Mn5CdTe (P4/mmm)

This crystal was derived from Mn5CdSe (P4/mmm; itself made from Pd5ZnSe by substitution) by replacing Se by Te.

How was it computed?
The geometry is from PBEsol (VASP, 500 eV cutoff) under symmetry constraints. Single-point runs followed with r2SCAN (VASP) and LDA (Quantum ESPRESSO). Values from the machine-learned potential MACE-MPA-0 follow a separate relaxation.

Computing times, on virtual CPUs of a shared server
Method | k-points | One run
PBEsol (VASP) | 9×9×3 | not given
LDA (Quantum ESPRESSO) | 9×9×3 | 4.5 min on 16 CPUs
r2SCAN (VASP) | 9×9×3 | not given
MACE-MPA-0 | n/a | under 1 s on 1 CPU
One run is the wall time to compute the 14-atom cell from scratch, at fixed geometry with those k-points, plus any analysis of its bands, orbitals and charges, which differs between methods.

The density of states is a broadened average over interpolated bands, and can be 20% or more from the value at the Fermi level itself. The formation energy's elemental references include antiferromagnetic fcc Mn. Bulk Mn5CdTe was computed with one antiparallel order, which can lower its symmetry. At its relaxed geometry under PBEsol, the parallel order ends about 125 meV per magnetic atom higher, and no other order was tried.

Where are the atoms?
The crystal is tetragonal (P4/mmm). Its 14-atom cell in fractional coordinates:
a, b, c = 3.802, 3.802, 15.105 Å; α, β, γ = 90°, 90°, 90°
Mn 0 0.5 0.125
Mn 0 0.5 0.375
Mn 0.5 0 0.125
Mn 0.5 0 0.375
Mn 0 0 0
Mn 0 0.5 0.625
Mn 0 0.5 0.875
Mn 0.5 0 0.625
Mn 0.5 0 0.875
Mn 0 0 0.5
Te 0 0 0.25
Te 0 0 0.75
Cd 0.5 0.5 0
Cd 0.5 0.5 0.5

What does the calculation predict?
Formation energy (eV/atom): PBEsol gives 0.379, MACE-MPA-0 gives 0.346
Volume per atom (Å³): PBEsol gives 15.59, MACE-MPA-0 gives 16.76
Bulk modulus (GPa): MACE-MPA-0 gives 64
Density of states within 0.4 eV of E_F (states/eV per atom): PBEsol gives 0.89, r2SCAN gives 0.74, LDA gives 0.97

It has no band gap in PBEsol, and the states at the Fermi level are mainly Mn d.

What is known of its stability?
At 0 K, MACE-MPA-0 finds no imaginary vibration in a supercell of 56 atoms. In PBEsol it is unstable against its elements.